Relaxed structures from a DFT study of Ta on Y's site in Y2O3 (Ia-3)

They can include metastable forms and reference structures, such as a clean host or a free molecule. Learned potentials proposed many of the starting structures, and made any amorphous part.

A periodic cell (O48TaY31, charge +2), relaxed in HSE06:
80
Lattice="0 0 -10.6087 0 10.6087 0 10.6087 0 0" pbc="T T T"
O 6.784 3.928 -9.556
O 9.189 9.242 -9.56
O 1.491 6.741 -9.545
O 3.629 1.249 -9.368
O 9.556 1.499 -9.232
O 1.031 3.842 -9.239
O 6.314 6.833 -9.237
O 6.659 1.054 -9.12
O 3.915 4.216 -9.118
O 9.221 6.371 -9.1
O 4.186 9.28 -9.114
O 1.555 9.716 -8.963
Y 5.317 2.669 -8.298
Y 10.607 7.945 -8.28
Ta 3.026 -0.001 -7.959
Y 8.312 0 -7.959
Y 2.3 5.305 -7.958
Y 7.608 5.305 -7.959
Y 10.607 2.664 -7.638
Y 5.316 7.941 -7.62
O 1.556 0.896 -6.957
O 4.186 1.328 -6.805
O 9.221 4.238 -6.817
O 3.915 6.393 -6.8
O 6.658 9.556 -6.798
O 6.314 3.776 -6.681
O 1.03 6.768 -6.678
O 9.556 9.11 -6.685
O 3.629 9.358 -6.549
O 9.188 1.367 -6.358
O 1.491 3.868 -6.372
O 6.783 6.68 -6.362
Y 2.669 2.29 -5.309
Y 7.97 2.988 -5.31
Y 5.302 5.312 -5.3
Y 10.6 5.282 -5.303
Y 2.608 7.591 -5.303
Y 7.959 8.285 -5.303
Y 0.005 10.56 -5.302
Y 5.337 10.602 -5.29
O 6.785 1.361 -4.29
O 3.809 3.908 -4.28
O 9.127 6.681 -4.259
O 1.509 9.219 -4.244
O 1.061 1.485 -3.984
O 3.937 1.031 -3.854
O 9.557 3.804 -3.931
O 4.246 6.81 -3.935
O 6.339 9.12 -3.93
O 6.68 4.252 -3.825
O 1.382 6.344 -3.829
O 9.244 9.566 -3.823
Y 5.303 2.659 -3.004
Y 0.003 7.946 -2.981
Y 2.321 0 -2.655
Y 7.621 0 -2.654
Y 2.997 5.305 -2.655
Y 8.295 5.305 -2.655
Y 0.003 2.663 -2.328
Y 5.303 7.95 -2.305
O 9.244 1.043 -1.487
O 1.382 4.266 -1.479
O 6.68 6.357 -1.484
O 3.937 9.578 -1.455
O 6.338 1.489 -1.379
O 4.245 3.8 -1.374
O 9.556 6.804 -1.378
O 1.061 9.124 -1.325
O 1.51 1.39 -1.065
O 9.128 3.928 -1.05
O 3.809 6.7 -1.029
O 6.786 9.248 -1.02
Y 0.005 0.049 -0.007
Y 5.337 0.006 -0.019
Y 7.96 2.323 -0.007
Y 2.609 3.018 -0.006
Y 5.303 5.296 -0.008
Y 10.599 5.327 -0.006
Y 7.97 7.621 0.001
Y 2.669 8.319 -0.001

A periodic cell (O48TaY31, charge +1, net moment 1 μB), relaxed in HSE06:
80
Lattice="0 0 -10.6087 0 10.6087 0 10.6087 0 0" pbc="T T T"
Y 0.022 0.036 -10.602
Y 7.966 7.62 -10.604
Y 2.665 8.311 -10.603
Y 5.32 10.593 -10.599
O 6.787 3.924 -9.558
O 1.492 6.709 -9.554
O 9.174 9.241 -9.564
O 3.62 1.274 -9.402
O 9.558 1.497 -9.228
O 1.036 3.832 -9.235
O 6.328 6.812 -9.234
O 4.224 9.183 -9.186
O 6.665 1.052 -9.121
O 3.92 4.218 -9.117
O 9.227 6.368 -9.109
O 1.518 9.64 -9.027
Y 5.307 2.647 -8.277
Y 0.018 7.962 -8.291
Ta 3.034 0 -7.959
Y 8.31 -0.001 -7.96
Y 2.308 5.303 -7.958
Y 7.612 5.305 -7.958
Y 0.019 2.647 -7.627
Y 5.311 7.963 -7.639
O 1.518 0.97 -6.891
O 9.227 4.241 -6.808
O 3.92 6.392 -6.804
O 6.665 9.56 -6.796
O 4.225 1.423 -6.73
O 6.329 3.796 -6.683
O 1.038 6.778 -6.683
O 9.558 9.113 -6.69
O 3.618 9.335 -6.52
O 9.173 1.368 -6.355
O 1.49 3.9 -6.362
O 6.788 6.684 -6.359
Y 5.318 0.013 -5.316
Y 2.665 2.297 -5.315
Y 7.966 2.989 -5.313
Y 5.303 5.316 -5.304
Y 10.601 5.294 -5.307
Y 2.618 7.602 -5.306
Y 7.955 8.296 -5.304
Y 0.02 10.573 -5.316
O 6.784 1.369 -4.285
O 3.814 3.92 -4.27
O 9.121 6.684 -4.258
O 1.504 9.22 -4.245
O 1.053 1.482 -3.963
O 9.558 3.81 -3.931
O 4.248 6.811 -3.936
O 6.337 9.123 -3.93
O 3.932 1.037 -3.839
O 6.683 4.255 -3.825
O 1.379 6.347 -3.824
O 9.238 9.57 -3.825
Y 5.303 2.656 -3.002
Y 10.607 7.958 -2.988
Y 7.611 0.001 -2.655
Y 2.999 5.303 -2.655
Y 8.293 5.305 -2.655
Y 2.319 10.607 -2.656
Y -0.001 2.652 -2.323
Y 5.3 7.954 -2.307
O 9.239 1.04 -1.484
O 1.378 4.262 -1.485
O 6.683 6.356 -1.486
O 3.932 9.574 -1.468
O 6.335 1.485 -1.377
O 4.247 3.796 -1.372
O 9.558 6.801 -1.379
O 1.052 9.126 -1.346
O 1.505 1.388 -1.067
O 9.122 3.925 -1.051
O 3.813 6.689 -1.039
O 6.784 9.239 -1.025
Y 7.955 2.314 -0.005
Y 2.616 3.007 -0.001
Y 5.305 5.293 -0.007
Y 10.601 5.316 -0.001

A periodic cell (O48TaY31), relaxed in HSE06:
80
Lattice="0 0 -10.6087 0 10.6087 0 10.6087 0 0" pbc="T T T"
Y 0.059 0.096 -10.588
Y 7.961 7.621 -10.599
Y 2.692 8.327 -10.599
Y 2.554 2.945 -10.518
O 3.893 1.345 -9.621
O 6.787 3.935 -9.57
O 1.495 6.757 -9.556
O 9.195 9.247 -9.567
O 9.525 1.515 -9.251
O 0.972 3.939 -9.233
O 6.307 6.833 -9.24
O 6.71 1.051 -9.13
O 3.904 4.224 -9.118
O 9.217 6.38 -9.103
O 4.133 9.336 -9.13
O 1.487 9.681 -8.994
Ta 2.763 0.374 -8.25
Y 5.332 2.658 -8.344
Y 0.01 7.952 -8.285
Y 8.327 0 -7.968
Y 2.292 5.305 -7.957
Y 7.605 5.316 -7.956
Y 0.079 2.601 -7.695
Y 5.24 8.004 -7.577
O 4.061 1.338 -6.93
O 1.47 0.865 -6.843
O 9.222 4.247 -6.823
O 3.912 6.306 -6.799
O 6.71 9.567 -6.82
O 6.322 3.753 -6.691
O 1.031 6.763 -6.68
O 9.569 9.099 -6.686
O 9.193 1.36 -6.37
O 1.491 3.864 -6.369
O 6.777 6.673 -6.351
O 3.98 9.046 -6.081
Y 2.661 2.27 -5.325
Y 7.984 2.971 -5.331
Y 5.298 5.283 -5.311
Y 10.601 5.274 -5.32
Y 2.664 7.562 -5.271
Y 7.957 8.282 -5.315
Y 0.01 10.549 -5.297
Y 5.302 10.547 -5.337
O 6.816 1.367 -4.277
O 3.807 3.877 -4.28
O 9.125 6.673 -4.266
O 1.485 9.191 -4.221
O 1.059 1.479 -3.988
O 3.94 1.038 -3.877
O 9.56 3.8 -3.942
O 4.272 6.719 -3.886
O 6.379 9.111 -3.924
O 6.69 4.242 -3.829
O 1.366 6.301 -3.782
O 9.246 9.548 -3.821
Y 5.312 2.637 -3.006
Y 0.01 7.939 -2.978
Y 8.293 5.301 -2.666
Y 2.336 10.592 -2.675
Y 7.634 10.607 -2.67
Y 3.003 5.258 -2.627
Y 0.013 2.661 -2.34
Y 5.318 7.934 -2.324
O 9.258 1.06 -1.496
O 1.37 4.247 -1.463
O 6.681 6.34 -1.488
O 3.959 9.556 -1.489
O 6.365 1.473 -1.392
O 4.26 3.788 -1.374
O 9.539 6.812 -1.384
O 1.077 9.125 -1.323
O 1.515 1.385 -1.146
O 9.124 3.939 -1.065
O 6.821 9.22 -1.051
O 3.808 6.696 -1.022
Y 7.966 2.323 -0.025
Y 5.283 5.296 -0.004
Y 10.604 5.343 -0.02
Y 5.369 10.582 -0.003

A periodic cell (O48TaY31, charge -1, net moment 1 μB), relaxed in HSE06:
80
Lattice="0 0 -10.6087 0 10.6087 0 10.6087 0 0" pbc="T T T"
Y 7.96 7.627 -10.596
Y 2.683 8.328 -10.587
Y 5.36 10.571 -10.599
Y 0.122 0.119 -10.531
Y 2.535 2.92 -10.478
O 3.913 1.349 -9.669
O 6.783 3.932 -9.571
O 1.494 6.734 -9.566
O 9.173 9.251 -9.56
O 9.504 1.523 -9.241
O 0.944 3.957 -9.227
O 6.313 6.827 -9.239
O 4.166 9.293 -9.152
O 6.704 1.049 -9.124
O 3.9 4.247 -9.123
O 9.214 6.38 -9.112
O 1.451 9.601 -9.027
Ta 2.715 0.429 -8.264
Y 5.3 2.645 -8.334
Y 0.018 7.969 -8.296
Y 8.322 0.002 -7.969
Y 2.285 5.302 -7.959
Y 7.605 5.311 -7.963
Y 0.121 2.575 -7.709
Y 5.236 8.011 -7.585
O 4.146 1.373 -6.856
O 1.462 0.828 -6.804
O 9.221 4.258 -6.819
O 3.909 6.305 -6.8
O 6.71 9.563 -6.821
O 6.33 3.767 -6.696
O 1.032 6.768 -6.681
O 9.564 9.097 -6.681
O 9.192 1.36 -6.366
O 1.487 3.873 -6.353
O 6.778 6.673 -6.351
O 3.981 9.045 -6.08
Y 5.296 10.569 -5.354
Y 2.677 2.267 -5.345
Y 7.989 2.975 -5.341
Y 5.298 5.282 -5.315
Y 10.599 5.274 -5.325
Y 2.663 7.563 -5.274
Y 7.952 8.284 -5.314
Y 0.005 10.552 -5.292
O 6.825 1.37 -4.277
O 3.811 3.879 -4.281
O 9.122 6.675 -4.265
O 1.484 9.189 -4.225
O 1.058 1.48 -3.991
O 3.942 1.038 -3.865
O 9.558 3.803 -3.944
O 4.271 6.718 -3.889
O 6.381 9.109 -3.924
O 6.69 4.245 -3.832
O 1.365 6.303 -3.78
O 9.245 9.544 -3.814
Y 5.312 2.635 -3.003
Y 0.013 7.947 -2.973
Y 7.637 -0.001 -2.662
Y 8.291 5.302 -2.667
Y 2.335 10.594 -2.676
Y 3.004 5.251 -2.62
Y 0.012 2.653 -2.34
Y 5.316 7.937 -2.325
O 9.258 1.067 -1.494
O 1.365 4.249 -1.463
O 6.681 6.34 -1.492
O 3.958 9.552 -1.496
O 6.368 1.469 -1.394
O 4.274 3.795 -1.384
O 9.536 6.818 -1.387
O 1.082 9.131 -1.335
O 1.518 1.396 -1.176
O 9.115 3.942 -1.069
O 6.823 9.215 -1.059
O 3.808 6.69 -1.027
Y 7.962 2.316 -0.023
Y 5.28 5.29 -0.005
Y 10.601 5.345 -0.024

A periodic cell (O48TaY31, charge -2), relaxed in HSE06:
80
Lattice="0 0 -10.6087 0 10.6087 0 10.6087 0 0" pbc="T T T"
Y 7.956 7.635 -10.583
Y 2.697 8.325 -10.59
Y 5.353 10.542 -10.591
Y 0.131 0.146 -10.508
Y 2.493 2.933 -10.432
O 3.858 1.304 -9.683
O 6.757 3.92 -9.573
O 1.492 6.744 -9.559
O 9.17 9.263 -9.541
O 4.312 9.09 -9.271
O 9.46 1.538 -9.236
O 0.887 3.988 -9.222
O 3.897 4.327 -9.182
O 6.349 6.788 -9.238
O 6.664 1.049 -9.116
O 9.218 6.398 -9.104
O 1.491 9.633 -9.056
Y 5.218 2.654 -8.323
Y 0.033 7.992 -8.3
Ta 2.634 0.579 -8.248
Y 8.302 0.017 -7.962
Y 7.593 5.296 -7.974
Y 2.272 5.266 -7.937
Y 0.162 2.564 -7.721
Y 5.24 7.98 -7.595
O 4.196 1.291 -6.834
O 9.181 4.279 -6.801
O 3.898 6.273 -6.789
O 6.708 9.544 -6.821
O 1.425 0.79 -6.745
O 6.293 3.761 -6.699
O 1.024 6.782 -6.682
O 9.56 9.104 -6.673
O 9.175 1.361 -6.36
O 1.416 3.917 -6.269
O 6.783 6.658 -6.348
O 3.994 9.002 -6.078
Y 2.672 2.282 -5.401
Y 5.28 10.555 -5.359
Y 7.976 2.981 -5.35
Y 5.295 5.281 -5.31
Y 10.561 5.293 -5.326
Y 2.651 7.554 -5.273
Y 7.942 8.286 -5.313
Y 10.582 10.568 -5.261
O 6.819 1.366 -4.278
O 3.808 3.878 -4.301
O 9.1 6.693 -4.243
O 1.472 9.193 -4.228
O 1.044 1.497 -3.988
O 3.927 1.038 -3.878
O 9.532 3.813 -3.937
O 4.26 6.713 -3.89
O 6.381 9.099 -3.918
O 6.681 4.241 -3.829
O 1.35 6.312 -3.77
O 9.229 9.543 -3.798
Y 5.293 2.624 -3.016
Y 0.01 7.961 -2.964
Y 2.318 0.002 -2.683
Y 7.624 0.007 -2.655
Y 8.279 5.309 -2.663
Y 2.994 5.239 -2.623
Y 10.606 2.663 -2.337
Y 5.305 7.939 -2.328
O 9.24 1.089 -1.501
O 1.345 4.265 -1.453
O 6.681 6.359 -1.501
O 3.953 9.561 -1.525
O 6.35 1.464 -1.4
O 4.275 3.795 -1.41
O 9.523 6.836 -1.382
O 1.077 9.146 -1.342
O 1.505 1.417 -1.185
O 9.094 3.958 -1.058
O 3.801 6.682 -1.057
O 6.825 9.216 -1.061
Y 7.929 2.317 -0.017
Y 5.279 5.288 -0.023
Y 10.59 5.374 -0.025

A periodic cell (O48TaY31, charge +2), relaxed in DD-RSH-CAM:
80
Lattice="0 0 -10.6087 0 10.6087 0 10.6087 0 0" pbc="T T T"
Y 7.967 7.621 -10.606
Y 2.67 8.328 -10.601
O 6.772 3.928 -9.554
O 9.2 9.24 -9.556
O 1.482 6.746 -9.543
O 3.637 1.25 -9.362
O 9.552 1.493 -9.23
O 1.032 3.854 -9.236
O 6.317 6.824 -9.23
O 6.663 1.059 -9.131
O 3.914 4.21 -9.128
O 9.218 6.375 -9.108
O 4.189 9.29 -9.109
O 1.571 9.721 -8.96
Y 5.316 2.666 -8.297
Y -0.001 7.946 -8.28
Ta 3.042 0.001 -7.959
Y 8.314 0 -7.959
Y 2.302 5.304 -7.959
Y 7.607 5.305 -7.959
Y 0 2.662 -7.638
Y 5.316 7.942 -7.621
O 1.571 0.889 -6.958
O 4.189 1.319 -6.808
O 9.218 4.234 -6.809
O 3.913 6.398 -6.79
O 6.663 9.549 -6.787
O 6.317 3.785 -6.688
O 1.033 6.756 -6.682
O 9.552 9.116 -6.688
O 3.636 9.359 -6.557
O 9.2 1.369 -6.362
O 1.482 3.864 -6.375
O 6.772 6.682 -6.363
Y 5.34 0.001 -5.293
Y 2.67 2.281 -5.317
Y 7.967 2.988 -5.312
Y 5.298 5.306 -5.3
Y 10.598 5.283 -5.301
Y 2.603 7.586 -5.304
Y 7.959 8.287 -5.303
Y 0.008 10.556 -5.302
O 6.78 1.364 -4.285
O 3.81 3.9 -4.276
O 9.132 6.684 -4.255
O 1.501 9.212 -4.237
O 1.067 1.479 -3.983
O 3.932 1.033 -3.861
O 9.551 3.811 -3.929
O 4.242 6.801 -3.931
O 6.34 9.129 -3.927
O 6.684 4.248 -3.832
O 1.384 6.346 -3.834
O 9.24 9.563 -3.831
Y 5.302 2.659 -3.01
Y 0 7.946 -2.984
Y 2.315 0.001 -2.655
Y 7.618 0 -2.655
Y 2.999 5.304 -2.654
Y 8.296 5.304 -2.655
Y -0.001 2.663 -2.325
Y 5.302 7.95 -2.299
O 9.24 1.046 -1.477
O 1.384 4.263 -1.475
O 6.683 6.361 -1.477
O 6.34 1.48 -1.382
O 4.242 3.807 -1.378
O 9.551 6.798 -1.38
O 3.932 9.576 -1.449
O 1.067 9.13 -1.326
O 1.5 1.397 -1.072
O 9.132 3.925 -1.054
O 3.81 6.709 -1.033
O 6.78 9.245 -1.024
Y 5.339 0 -0.016
Y 0.01 0.052 -0.005
Y 7.959 2.322 -0.006
Y 2.603 3.024 -0.005
Y 5.297 5.304 -0.01
Y 10.598 5.326 -0.008

A periodic cell (O48TaY31, charge +1, net moment 1 μB), relaxed in DD-RSH-CAM:
80
Lattice="0 0 -10.6087 0 10.6087 0 10.6087 0 0" pbc="T T T"
Y 0.023 0.031 -10.601
Y 2.614 3.012 -10.607
Y 7.966 7.614 -10.607
Y 2.666 8.321 -10.6
Y 5.317 10.593 -10.601
O 6.779 3.921 -9.555
O 1.485 6.713 -9.554
O 9.178 9.236 -9.56
O 3.625 1.274 -9.393
O 9.558 1.488 -9.224
O 1.036 3.84 -9.231
O 6.332 6.808 -9.227
O 4.232 9.191 -9.185
O 6.667 1.053 -9.128
O 3.915 4.216 -9.122
O 9.223 6.371 -9.115
O 1.53 9.637 -9.035
Y 5.304 2.647 -8.284
Y 0.021 7.964 -8.298
Ta 3.045 0 -7.958
Y 8.316 0 -7.959
Y 2.301 5.305 -7.959
Y 7.608 5.304 -7.959
Y 0.02 2.645 -7.62
Y 5.303 7.962 -7.635
O 1.53 0.974 -6.883
O 9.223 4.238 -6.802
O 3.915 6.392 -6.794
O 6.667 9.555 -6.79
O 4.232 1.418 -6.733
O 6.331 3.802 -6.69
O 1.035 6.769 -6.687
O 9.557 9.12 -6.693
O 3.625 9.336 -6.525
O 9.178 1.372 -6.358
O 1.486 3.896 -6.364
O 6.779 6.688 -6.363
Y 5.319 0.017 -5.318
Y 2.666 2.288 -5.317
Y 7.965 2.996 -5.312
Y 5.303 5.314 -5.305
Y 10.6 5.29 -5.306
Y 2.612 7.597 -5.311
Y 7.955 8.3 -5.306
Y 0.024 10.578 -5.318
O 6.778 1.372 -4.282
O 3.821 3.916 -4.267
O 9.127 6.688 -4.258
O 1.494 9.216 -4.242
O 1.056 1.476 -3.958
O 9.554 3.815 -3.927
O 4.244 6.804 -3.933
O 6.339 9.132 -3.928
O 3.929 1.037 -3.845
O 6.686 4.253 -3.829
O 1.381 6.35 -3.833
O 9.236 9.567 -3.835
Y 5.301 2.655 -3.007
Y 10.606 7.955 -2.991
Y 2.311 0.001 -2.654
Y 7.61 0 -2.654
Y 2.998 5.304 -2.654
Y 8.301 5.305 -2.655
Y 10.606 2.655 -2.318
Y 5.301 7.954 -2.303
O 9.236 1.042 -1.475
O 1.381 4.259 -1.476
O 6.686 6.356 -1.479
O 3.929 9.571 -1.465
O 6.34 1.478 -1.381
O 4.245 3.806 -1.376
O 9.555 6.794 -1.382
O 1.056 9.132 -1.351
O 1.494 1.394 -1.067
O 9.127 3.921 -1.052
O 3.821 6.693 -1.043
O 6.777 9.237 -1.027
Y 7.955 2.309 -0.002
Y 5.302 5.296 -0.003
Y 10.6 5.318 -0.003

A periodic cell (O48TaY31), relaxed in DD-RSH-CAM:
80
Lattice="0 0 -10.6087 0 10.6087 0 10.6087 0 0" pbc="T T T"
Y 0.053 0.095 -10.591
Y 7.963 7.618 -10.6
Y 2.688 8.333 -10.598
Y 2.561 2.949 -10.524
O 3.896 1.348 -9.614
O 6.78 3.932 -9.567
O 1.488 6.762 -9.552
O 9.201 9.245 -9.562
O 9.522 1.508 -9.251
O 0.98 3.94 -9.233
O 6.315 6.823 -9.237
O 6.711 1.055 -9.139
O 3.902 4.222 -9.129
O 9.216 6.382 -9.11
O 4.126 9.347 -9.13
O 1.489 9.693 -9.004
Ta 2.76 0.38 -8.252
Y 5.331 2.659 -8.347
Y 0.01 7.954 -8.286
Y 8.326 0 -7.968
Y 2.291 5.303 -7.957
Y 7.602 5.317 -7.956
Y 0.072 2.607 -7.695
Y 5.244 8.003 -7.57
O 4.05 1.334 -6.937
O 1.473 0.871 -6.849
O 9.216 4.247 -6.812
O 3.909 6.304 -6.791
O 6.713 9.566 -6.808
O 6.326 3.761 -6.696
O 1.036 6.755 -6.683
O 9.565 9.106 -6.69
O 9.199 1.363 -6.375
O 1.48 3.859 -6.373
O 6.773 6.675 -6.352
O 4.004 9.024 -6.062
Y 2.656 2.267 -5.328
Y 7.984 2.974 -5.33
Y 5.299 5.282 -5.31
Y 10.6 5.275 -5.319
Y 2.668 7.556 -5.268
Y 7.959 8.285 -5.314
Y 0.013 10.548 -5.303
Y 5.3 10.538 -5.328
O 6.809 1.369 -4.274
O 3.812 3.872 -4.279
O 9.132 6.676 -4.262
O 1.478 9.188 -4.219
O 1.062 1.47 -3.987
O 3.933 1.04 -3.884
O 9.559 3.807 -3.939
O 4.272 6.71 -3.879
O 6.386 9.115 -3.915
O 6.694 4.239 -3.836
O 1.37 6.304 -3.79
O 9.245 9.547 -3.829
Y 5.313 2.637 -3.014
Y 0.009 7.938 -2.983
Y 8.297 5.299 -2.665
Y 2.327 10.592 -2.674
Y 7.63 10.606 -2.67
Y 3.007 5.26 -2.627
Y 0.012 2.66 -2.337
Y 5.317 7.935 -2.316
O 9.254 1.064 -1.49
O 1.374 4.243 -1.458
O 6.687 6.344 -1.482
O 3.952 9.555 -1.483
O 6.366 1.467 -1.397
O 4.263 3.8 -1.382
O 9.541 6.803 -1.386
O 1.079 9.133 -1.326
O 1.505 1.387 -1.146
O 9.131 3.934 -1.067
O 3.815 6.701 -1.02
O 6.812 9.218 -1.048
Y 7.965 2.319 -0.026
Y 5.286 5.298 -0.006
Y 10.606 5.339 -0.018
Y 5.363 10.587 -0.004

A periodic cell (O48TaY31, charge -1, net moment 1 μB), relaxed in DD-RSH-CAM:
80
Lattice="0 0 -10.6087 0 10.6087 0 10.6087 0 0" pbc="T T T"
Y 7.961 7.622 -10.597
Y 2.679 8.335 -10.586
Y 5.354 10.574 -10.6
Y 0.114 0.117 -10.534
Y 2.54 2.919 -10.483
O 3.917 1.35 -9.658
O 6.777 3.928 -9.568
O 1.487 6.739 -9.563
O 9.175 9.247 -9.555
O 9.498 1.516 -9.241
O 0.954 3.961 -9.226
O 6.319 6.817 -9.236
O 4.164 9.297 -9.153
O 6.706 1.051 -9.133
O 3.896 4.238 -9.131
O 9.212 6.381 -9.121
O 1.444 9.605 -9.046
Ta 2.716 0.423 -8.257
Y 5.303 2.644 -8.336
Y 0.018 7.971 -8.3
Y 8.323 0.002 -7.969
Y 2.284 5.304 -7.96
Y 7.602 5.313 -7.962
Y 0.115 2.576 -7.711
Y 5.239 8.011 -7.58
O 4.139 1.381 -6.854
O 1.467 0.836 -6.8
O 9.215 4.26 -6.809
O 3.906 6.306 -6.792
O 6.713 9.563 -6.811
O 6.335 3.776 -6.7
O 1.037 6.76 -6.685
O 9.561 9.104 -6.686
O 9.197 1.364 -6.371
O 1.48 3.867 -6.361
O 6.772 6.678 -6.352
O 4 9.029 -6.068
Y 5.292 10.568 -5.351
Y 2.673 2.265 -5.341
Y 7.99 2.98 -5.34
Y 5.299 5.282 -5.315
Y 10.6 5.274 -5.326
Y 2.667 7.559 -5.272
Y 7.952 8.289 -5.313
Y 0.007 10.552 -5.297
O 6.817 1.374 -4.274
O 3.818 3.876 -4.279
O 9.129 6.678 -4.263
O 1.477 9.185 -4.224
O 1.059 1.471 -3.987
O 3.936 1.042 -3.869
O 9.558 3.811 -3.941
O 4.271 6.71 -3.883
O 6.385 9.115 -3.917
O 6.696 4.243 -3.84
O 1.371 6.306 -3.789
O 9.242 9.543 -3.822
Y 5.314 2.636 -3.01
Y 0.013 7.946 -2.98
Y 7.631 -0.001 -2.663
Y 8.297 5.301 -2.666
Y 2.327 10.593 -2.675
Y 3.009 5.254 -2.619
Y 0.01 2.652 -2.337
Y 5.315 7.938 -2.318
O 9.252 1.072 -1.489
O 1.37 4.244 -1.457
O 6.686 6.343 -1.486
O 3.951 9.549 -1.49
O 6.369 1.462 -1.399
O 4.278 3.806 -1.392
O 9.537 6.809 -1.391
O 1.082 9.137 -1.341
O 1.507 1.396 -1.177
O 9.122 3.938 -1.07
O 6.815 9.212 -1.058
O 3.817 6.694 -1.025
Y 7.96 2.312 -0.024
Y 5.282 5.291 -0.004
Y 10.603 5.342 -0.022

A periodic cell (O48TaY31, charge -2), relaxed in HSE06:
80
Lattice="0 0 -10.6087 0 10.6087 0 10.6087 0 0" pbc="T T T"
Y 7.955 7.636 -10.579
Y 2.703 8.319 -10.593
Y 5.352 10.53 -10.594
Y 0.138 0.15 -10.5
Y 2.489 2.94 -10.435
O 3.845 1.281 -9.666
O 6.753 3.912 -9.574
O 1.496 6.743 -9.559
O 9.175 9.265 -9.541
O 4.388 8.989 -9.338
O 9.451 1.541 -9.236
O 0.889 3.988 -9.222
O 3.898 4.317 -9.175
O 6.373 6.763 -9.229
O 6.656 1.048 -9.114
O 9.231 6.402 -9.099
O 1.512 9.634 -9.058
Y 5.223 2.654 -8.324
Y 0.041 7.999 -8.299
Ta 2.606 0.618 -8.242
Y 8.302 0.017 -7.963
Y 7.603 5.29 -7.977
Y 2.27 5.273 -7.938
Y 0.159 2.566 -7.722
Y 5.25 7.966 -7.598
O 4.175 1.327 -6.825
O 9.192 4.272 -6.798
O 3.899 6.271 -6.79
O 6.707 9.547 -6.824
O 1.408 0.799 -6.723
O 6.302 3.758 -6.702
O 1.026 6.786 -6.682
O 9.559 9.105 -6.672
O 9.164 1.363 -6.357
O 1.424 3.926 -6.273
O 6.787 6.653 -6.347
O 3.984 9.014 -6.105
Y 2.661 2.289 -5.386
Y 5.272 10.557 -5.366
Y 7.977 2.981 -5.344
Y 5.294 5.279 -5.311
Y 10.562 5.296 -5.324
Y 2.651 7.562 -5.277
Y 7.94 8.284 -5.315
Y 10.572 10.571 -5.256
O 6.812 1.366 -4.28
O 3.807 3.88 -4.294
O 9.098 6.693 -4.243
O 1.468 9.196 -4.231
O 1.037 1.501 -3.977
O 3.923 1.04 -3.879
O 9.534 3.816 -3.933
O 4.263 6.717 -3.897
O 6.374 9.102 -3.925
O 6.679 4.242 -3.826
O 1.35 6.318 -3.77
O 9.222 9.54 -3.797
Y 5.291 2.622 -3.011
Y 0.007 7.962 -2.959
Y 2.316 0.003 -2.68
Y 7.621 0.007 -2.658
Y 8.277 5.311 -2.66
Y 2.993 5.243 -2.626
Y 10.604 2.666 -2.332
Y 5.304 7.942 -2.331
O 9.238 1.09 -1.503
O 1.35 4.266 -1.451
O 6.678 6.36 -1.497
O 3.951 9.566 -1.535
O 6.347 1.46 -1.4
O 4.27 3.792 -1.401
O 9.521 6.835 -1.379
O 1.073 9.15 -1.348
O 1.508 1.42 -1.182
O 9.092 3.961 -1.055
O 3.795 6.678 -1.068
O 6.829 9.216 -1.067
Y 7.929 2.317 -0.018
Y 5.278 5.293 -0.02
Y 10.592 5.374 -0.022

A periodic cell (O48TaY31, charge -2), relaxed in DD-RSH-CAM:
80
Lattice="0 0 -10.6087 0 10.6087 0 10.6087 0 0" pbc="T T T"
Y 7.956 7.629 -10.584
Y 2.702 8.323 -10.59
Y 5.348 10.53 -10.594
Y 0.13 0.145 -10.505
Y 2.491 2.936 -10.435
O 3.85 1.285 -9.659
O 6.751 3.908 -9.571
O 1.487 6.748 -9.558
O 9.172 9.26 -9.534
O 4.37 9.011 -9.32
O 9.45 1.537 -9.236
O 0.894 3.995 -9.222
O 3.895 4.311 -9.184
O 6.371 6.763 -9.23
O 6.659 1.047 -9.124
O 9.223 6.399 -9.108
O 1.495 9.639 -9.073
Y 5.226 2.65 -8.324
Y 0.035 7.995 -8.303
Ta 2.601 0.619 -8.242
Y 8.302 0.019 -7.962
Y 7.596 5.291 -7.975
Y 2.271 5.274 -7.939
Y 0.151 2.575 -7.725
Y 5.251 7.97 -7.595
O 4.172 1.323 -6.822
O 9.18 4.285 -6.787
O 3.896 6.269 -6.785
O 6.711 9.548 -6.817
O 1.411 0.813 -6.731
O 6.299 3.767 -6.704
O 1.029 6.78 -6.687
O 9.555 9.11 -6.675
O 9.172 1.367 -6.362
O 6.783 6.66 -6.352
O 1.412 3.92 -6.279
O 4.016 8.988 -6.071
Y 2.66 2.29 -5.382
Y 5.273 10.558 -5.362
Y 7.977 2.987 -5.347
Y 5.298 5.283 -5.308
Y 10.565 5.295 -5.324
Y 2.656 7.554 -5.274
Y 7.938 8.29 -5.31
Y 10.576 10.569 -5.263
O 6.81 1.373 -4.274
O 3.814 3.878 -4.298
O 9.106 6.698 -4.242
O 1.466 9.193 -4.231
O 1.04 1.49 -3.978
O 3.919 1.042 -3.881
O 9.534 3.82 -3.931
O 4.26 6.707 -3.887
O 6.38 9.108 -3.916
O 6.686 4.238 -3.834
O 1.357 6.32 -3.774
O 9.223 9.543 -3.804
Y 5.291 2.624 -3.016
Y 0.008 7.962 -2.968
Y 2.312 0.001 -2.681
Y 7.617 0.005 -2.657
Y 8.282 5.313 -2.664
Y 2.999 5.242 -2.622
Y 10.604 2.664 -2.331
Y 5.308 7.938 -2.326
O 9.233 1.096 -1.5
O 6.685 6.359 -1.494
O 3.948 9.558 -1.529
O 6.349 1.457 -1.404
O 4.279 3.803 -1.412
O 1.351 4.262 -1.448
O 9.524 6.83 -1.385
O 1.079 9.152 -1.352
O 1.499 1.417 -1.183
O 9.097 3.957 -1.062
O 3.807 6.68 -1.063
O 6.824 9.211 -1.064
Y 7.926 2.313 -0.02
Y 5.28 5.289 -0.019
Y 10.59 5.373 -0.024
